Relaxed structures: HfTiSi2

Films of HfTiSi2 with (010) faces were cut to different thicknesses. Each has the bulk's composition, and bare surfaces. Indices refer to the conventional cell of the ordered crystal (P21/m). The in-plane lattice was held at the bulk's, and all atoms relaxed.

HfTiSi2 (P21/m), relaxed in LDA (VASP):
{"group": "P2_1/m", "cell": {"a": 5.067, "b": 3.66, "c": 6.631, "beta": 91.04}, "sites": [["Hf", "2e", 0.3704, 0.25, 0.3229], ["Si", "2e", 0.1385, 0.75, 0.5501], ["Si", "2e", 0.3489, 0.75, 0.0361], ["Ti", "2e", 0.1267, 0.25, 0.8232]]}

The (010) surface of HfTiSi2 (P21/m), 3.7 Å film, relaxed in LDA (VASP):
8
Lattice="6.6313 0 0 -0.0921 5.0663 0 0 0 14.8301" pbc="T T F"
Si 6.269 3.032 6.362
Si 3.081 4.528 6.361
Hf 2.102 1.932 6.56
Ti 5.47 0.591 6.851
Ti 1.069 4.475 7.979
Hf 4.437 3.135 8.271
Si 3.458 0.538 8.47
Si 0.27 2.034 8.468

The (010) surface of HfTiSi2 (P21/m), 5.5 Å film, relaxed in LDA (VASP):
12
Lattice="6.6313 0 0 -0.0921 5.0663 0 0 0 16.6602" pbc="T T F"
Si 6.309 3.13 6.394
Si 2.974 4.496 6.383
Hf 2.102 1.941 6.584
Ti 5.458 0.571 6.736
Si 3.556 0.673 8.33
Si 0.226 1.851 8.33
Hf 4.423 3.156 8.33
Ti 1.055 4.492 8.33
Ti 5.458 0.571 9.924
Hf 2.102 1.941 10.076
Si 6.309 3.13 10.266
Si 2.974 4.496 10.278

The (010) surface of HfTiSi2 (P21/m), 7.3 Å film, relaxed in LDA (VASP):
16
Lattice="6.6313 0 0 -0.0921 5.0663 0 0 0 18.4902" pbc="T T F"
Si 6.344 3.067 6.418
Si 3.007 4.52 6.404
Hf 2.129 1.941 6.616
Ti 5.493 0.547 6.724
Si 3.621 0.694 8.347
Hf 4.444 3.174 8.284
Ti 1.106 4.439 8.266
Si 0.226 1.78 8.361
Si 6.313 3.287 10.129
Si 2.918 4.372 10.143
Ti 5.433 0.627 10.224
Hf 2.095 1.892 10.206
Ti 1.046 4.52 11.766
Hf 4.411 3.125 11.874
Si 3.532 0.546 12.086
Si 0.195 2 12.073
